Na4MgMn3F12 (Cmmm)

The starting structure is that of K4MgCu3F12 (Cmmm), with Cu replaced by Mn, and K replaced by Na.

VASP relaxed the atoms and the lattice in PBE+U, with PBE PAW potentials (F, Na_pv, Mg, Mn_pv), a 520 eV cutoff, Gaussian smearing of 0.05 eV, U = 3.9 eV on Mn d and 3×3×6 k-points along the computed cell's own vectors. r2SCAN was run once at that geometry, with no U, from the same starting spins. The spins are collinear and spin–orbit coupling is left out, so no moment has an orbital part. An atom's moment is the part within a sphere round it, so the atoms' moments needn't add up to the cell's. In a test, such moments on V to Ni lay typically 0.2 to 0.4 μB from measured ordered moments. In a test, a search of spin orders like the one below ended with antiparallel spins for three in four known antiferromagnets, and with parallel ones for seven in eight ferromagnets.

Computing times, on virtual CPUs of a shared Intel Xeon server
Method | k-points | Work | Runs | Total CPU time
PBE+U (VASP) | 3×3×6 | 1 cell of 20 atoms, relaxed | 6 | 2 h
r2SCAN (VASP) | 3×3×6 | 1 cell of 20 atoms, fixed geometry | 1 | 51 min
A total includes any relaxation, mostly from another method's geometry, and further runs for band edges, spin states, other properties or references, whose cells and meshes can differ.

A machine-learned potential finds that the relaxed structure, once disturbed, distorts and gains about 61 meV per atom or more. The PBE+U formation energy is against the pure elements, each relaxed by the same method but with no U on Mn. It includes the fitted corrections of Wang et al. (2021) that the Materials Project uses: −0.462 eV for each F and −1.668 eV for each Mn. In a test on known compounds, such values lay typically 0.05 eV per atom from measured enthalpies, and over 0.18 in one case of ten. It doesn't show whether the crystal is stable against other compounds.

The crystal is orthorhombic (Cmmm). Its 20-atom cell in extended XYZ format, in Å:
20
Lattice="4.1486 -8.3475 0 4.1486 8.3475 0 0 0 4.1191" pbc="T T T"
F 1.974 0 0
F 2.074 4.174 0
F 6.323 0 0
F 2.074 -4.174 0
F 4.149 -2.113 0
F 4.149 2.113 0
F 4.149 6.404 0
F 4.149 -6.404 0
F 4.149 0 2.06
F 4.149 4.656 2.06
F 0 0 2.06
F 4.149 -4.656 2.06
Na 6.559 -1.967 2.06
Na 6.559 1.967 2.06
Na 1.738 -1.967 2.06
Na 1.738 1.967 2.06
Mg 0 0 0
Mn 4.149 -4.193 0
Mn 4.149 0 0
Mn 4.149 4.193 0

Spin moments in μB, in the same order of atoms:
PBE+U: 0.02 0.00 0.02 0.00 0.04 0.00 −0.02 0.02 0.04 −0.04 0.00 0.04 0.00 0.00 0.00 0.00 0.00 4.67 4.68 −4.66
r2SCAN: 0.03 0.00 0.03 0.00 0.06 0.00 −0.02 0.02 0.06 −0.06 0.00 0.06 0.00 0.00 0.00 0.00 0.00 4.61 4.62 −4.60

Net spin moment of the 20-atom cell: PBE+U gives 5.00 μB, r2SCAN gives 5.00 μB
Formation energy: PBE+U gives −3.040 eV/atom
Volume: PBE+U gives 14.26 Å³ per atom

In PBE+U the state given has antiparallel spins that don't cancel, and a gap at the computed k-points. Its spins started with sizes of 5 μB on Mn. The crystal was first relaxed from a start with parallel spins, and two other patterns of signs were then tried at that geometry. The lower lay 9 meV per atom of Mn below the first state, so it was relaxed in its turn and is the one given. The first had parallel spins, with a net moment of 15.00 μB for this cell. So small a difference leaves the true order open. The relaxation kept the symmetry of the atoms and their starting spins. Any distortions of under 0.02 Å were then averaged out.